Relaxed structures: PtSn

In PtSn, one Sn atom in 24 was replaced by Si, Zn or As. All runs used one cell of 48 atoms, in which the atoms and the lattice relaxed.

PtSn (P63/mmc), relaxed in vdW-DF2 (VASP):
{"group": "P6_3/mmc", "cell": {"a": 4.346, "c": 5.705}, "sites": [["Pt", "2a", 0, 0, 0], ["Sn", "2c", "1/3", "2/3", 0.25]]}

Si substituting for Sn in PtSn (P63/mmc), 1 in 24, relaxed in r2SCAN (our DFT code):
{"group": "R32", "cell": {"a": 14.293, "c": 16.382}, "sites": [["Pt", "18f", 0.0001, 0.3341, 0.25], ["Pt", "18f", 0.0005, 0.8319, 0.5835], ["Pt", "18f", 0.001, 0.8498, 0.9185], ["Pt", "18f", 0.0018, 0.8317, 0.7504], ["Si", "3a", 0, 0, 0], ["Sn", "6c", 0, 0, 0.3333], ["Sn", "9d", 0, 0.4999, 0], ["Sn", "9e", 0, 0.1656, 0.5], ["Sn", "9e", 0, 0.6639, 0.5], ["Sn", "18f", 0.0012, 0.1682, 0.1702], ["Sn", "18f", 0.005, 0.5035, 0.6674]]}

Si substituting for Sn in PtSn (P63/mmc), 1 in 24, relaxed in PBEsol (our DFT code):
{"group": "R32", "cell": {"a": 14.246, "c": 16.279}, "sites": [["Pt", "18f", 0, 0.3343, 0.7501], ["Pt", "18f", 0.0005, 0.8318, 0.0835], ["Pt", "18f", 0.001, 0.8502, 0.4183], ["Pt", "18f", 0.0019, 0.8318, 0.2503], ["Si", "3b", 0, 0, 0.5], ["Sn", "6c", 0, 0, 0.1666], ["Sn", "9d", 0, 0.1656, 0], ["Sn", "9d", 0, 0.6638, 0], ["Sn", "9e", 0, 0.4998, 0.5], ["Sn", "18f", 0.0013, 0.1685, 0.6704], ["Sn", "18f", 0.0053, 0.5039, 0.1674]]}

Si substituting for Sn in PtSn (P63/mmc), 1 in 24, relaxed in vdW-DF2 (VASP):
{"group": "R32", "cell": {"a": 15.0, "c": 17.09}, "sites": [["Pt", "18f", 0.0002, 0.3327, 0.9166], ["Pt", "18f", 0.0007, 0.8538, 0.419], ["Pt", "18f", 0.0011, 0.8325, 0.0839], ["Pt", "18f", 0.002, 0.8309, 0.251], ["Si", "3b", 0, 0, 0.5], ["Sn", "6c", 0, 0, 0.1675], ["Sn", "9d", 0, 0.1654, 0], ["Sn", "9d", 0, 0.665, 0], ["Sn", "9e", 0, 0.5006, 0.5], ["Sn", "18f", 0.0009, 0.168, 0.6703], ["Sn", "18f", 0.0059, 0.5034, 0.1676]]}

Si substituting for Sn in PtSn (P63/mmc), 1 in 24, relaxed in HSE06 (our DFT code):
{"group": "R32", "cell": {"a": 14.253, "c": 16.357}, "sites": [["Pt", "18f", 0.0001, 0.3341, 0.75], ["Pt", "18f", 0.0004, 0.8317, 0.0835], ["Pt", "18f", 0.0011, 0.8499, 0.4184], ["Pt", "18f", 0.0019, 0.8318, 0.2503], ["Si", "3b", 0, 0, 0.5], ["Sn", "6c", 0, 0, 0.1667], ["Sn", "9d", 0, 0.1656, 0], ["Sn", "9d", 0, 0.6637, 0], ["Sn", "9e", 0, 0.4999, 0.5], ["Sn", "18f", 0.0014, 0.1683, 0.6703], ["Sn", "18f", 0.0051, 0.5036, 0.1675]]}

Zn substituting for Sn in PtSn (P63/mmc), 1 in 24, relaxed in r2SCAN (our DFT code):
{"group": "R32", "cell": {"a": 14.307, "c": 16.387}, "sites": [["Pt", "18f", 0.0002, 0.8367, 0.9177], ["Pt", "18f", 0.0008, 0.3324, 0.2497], ["Pt", "18f", 0.0008, 0.833, 0.5833], ["Pt", "18f", 0.0011, 0.833, 0.7499], ["Sn", "6c", 0, 0, 0.3331], ["Sn", "9d", 0, 0.5005, 0], ["Sn", "9e", 0, 0.1666, 0.5], ["Sn", "9e", 0, 0.665, 0.5], ["Sn", "18f", 0.0006, 0.1658, 0.1652], ["Sn", "18f", 0.002, 0.5003, 0.667], ["Zn", "3a", 0, 0, 0]]}

Zn substituting for Sn in PtSn (P63/mmc), 1 in 24, relaxed in PBEsol (our DFT code):
{"group": "R32", "cell": {"a": 14.258, "c": 16.288}, "sites": [["Pt", "18f", 0.0003, 0.837, 0.9176], ["Pt", "18f", 0.0007, 0.3324, 0.2498], ["Pt", "18f", 0.0008, 0.8329, 0.5833], ["Pt", "18f", 0.0011, 0.8331, 0.7499], ["Sn", "6c", 0, 0, 0.3333], ["Sn", "9d", 0, 0.5005, 0], ["Sn", "9e", 0, 0.1666, 0.5], ["Sn", "9e", 0, 0.6649, 0.5], ["Sn", "18f", 0.0007, 0.1659, 0.1654], ["Sn", "18f", 0.0021, 0.5005, 0.667], ["Zn", "3a", 0, 0, 0]]}

Zn substituting for Sn in PtSn (P63/mmc), 1 in 24, relaxed in vdW-DF2 (VASP):
{"group": "R32", "cell": {"a": 14.996, "c": 17.115}, "sites": [["Pt", "18f", 0.0001, 0.8374, 0.582], ["Pt", "18f", 0.0006, 0.3321, 0.7497], ["Pt", "18f", 0.0011, 0.8328, 0.2501], ["Pt", "18f", 0.0012, 0.8335, 0.0833], ["Sn", "6c", 0, 0, 0.1671], ["Sn", "9d", 0, 0.1667, 0], ["Sn", "9d", 0, 0.6655, 0], ["Sn", "9e", 0, 0.5005, 0.5], ["Sn", "18f", 0.0003, 0.1654, 0.6651], ["Sn", "18f", 0.0018, 0.5002, 0.167], ["Zn", "3b", 0, 0, 0.5]]}

Zn substituting for Sn in PtSn (P63/mmc), 1 in 24, relaxed in HSE06 (our DFT code):
{"group": "R32", "cell": {"a": 14.272, "c": 16.365}, "sites": [["Pt", "18f", 0.0002, 0.8359, 0.4174], ["Pt", "18f", 0.0006, 0.8331, 0.0833], ["Pt", "18f", 0.0008, 0.3324, 0.7498], ["Pt", "18f", 0.001, 0.8329, 0.2498], ["Sn", "6c", 0, 0, 0.1672], ["Sn", "9d", 0, 0.1667, 0], ["Sn", "9d", 0, 0.6655, 0], ["Sn", "9e", 0, 0.5005, 0.5], ["Sn", "18f", 0.0006, 0.1659, 0.6652], ["Sn", "18f", 0.002, 0.5003, 0.167], ["Zn", "3b", 0, 0, 0.5]]}

As substituting for Sn in PtSn (P63/mmc), 1 in 24, relaxed in r2SCAN (our DFT code):
{"group": "R32", "cell": {"a": 14.307, "c": 16.405}, "sites": [["As", "3b", 0, 0, 0.5], ["Pt", "18f", 0.0002, 0.8319, 0.0832], ["Pt", "18f", 0.0002, 0.3341, 0.2499], ["Pt", "18f", 0.0008, 0.8388, 0.4174], ["Pt", "18f", 0.0008, 0.834, 0.2499], ["Sn", "6c", 0, 0, 0.1653], ["Sn", "9d", 0, 0.1663, 0], ["Sn", "9d", 0, 0.6638, 0], ["Sn", "9e", 0, 0.4999, 0.5], ["Sn", "18f", 0.0007, 0.1676, 0.6681], ["Sn", "18f", 0.0014, 0.5011, 0.1669]]}

As substituting for Sn in PtSn (P63/mmc), 1 in 24, relaxed in PBEsol (our DFT code):
{"group": "R32", "cell": {"a": 14.261, "c": 16.301}, "sites": [["As", "3a", 0, 0, 0], ["Pt", "18f", 0.0002, 0.334, 0.7499], ["Pt", "18f", 0.0002, 0.8319, 0.5832], ["Pt", "18f", 0.0007, 0.8395, 0.9174], ["Pt", "18f", 0.0008, 0.8339, 0.7499], ["Sn", "6c", 0, 0, 0.3347], ["Sn", "9d", 0, 0.4999, 0], ["Sn", "9e", 0, 0.1663, 0.5], ["Sn", "9e", 0, 0.6638, 0.5], ["Sn", "18f", 0.0007, 0.1677, 0.1682], ["Sn", "18f", 0.0017, 0.5013, 0.6669]]}

As substituting for Sn in PtSn (P63/mmc), 1 in 24, relaxed in vdW-DF2 (VASP):
{"group": "R32", "cell": {"a": 15.018, "c": 17.135}, "sites": [["As", "3b", 0, 0, 0.5], ["Pt", "18f", 0.0002, 0.3337, 0.9167], ["Pt", "18f", 0.0002, 0.8325, 0.917], ["Pt", "18f", 0.0003, 0.8341, 0.2498], ["Pt", "18f", 0.0007, 0.8362, 0.4174], ["Sn", "6c", 0, 0, 0.1658], ["Sn", "9d", 0, 0.1668, 0], ["Sn", "9d", 0, 0.6644, 0], ["Sn", "9e", 0, 0.5002, 0.5], ["Sn", "18f", 0.0002, 0.1663, 0.6665], ["Sn", "18f", 0.0005, 0.5003, 0.1671]]}

As substituting for Sn in PtSn (P63/mmc), 1 in 24, relaxed in HSE06 (our DFT code):
{"group": "R32", "cell": {"a": 14.263, "c": 16.384}, "sites": [["As", "3b", 0, 0, 0.5], ["Pt", "18f", 0.0001, 0.8318, 0.0831], ["Pt", "18f", 0.0003, 0.3343, 0.2499], ["Pt", "18f", 0.0008, 0.8339, 0.2498], ["Pt", "18f", 0.0008, 0.8397, 0.4174], ["Sn", "6c", 0, 0, 0.1652], ["Sn", "9d", 0, 0.1662, 0], ["Sn", "9d", 0, 0.6635, 0], ["Sn", "9e", 0, 0.4997, 0.5], ["Sn", "18f", 0.0007, 0.1678, 0.6684], ["Sn", "18f", 0.0016, 0.5013, 0.1668]]}
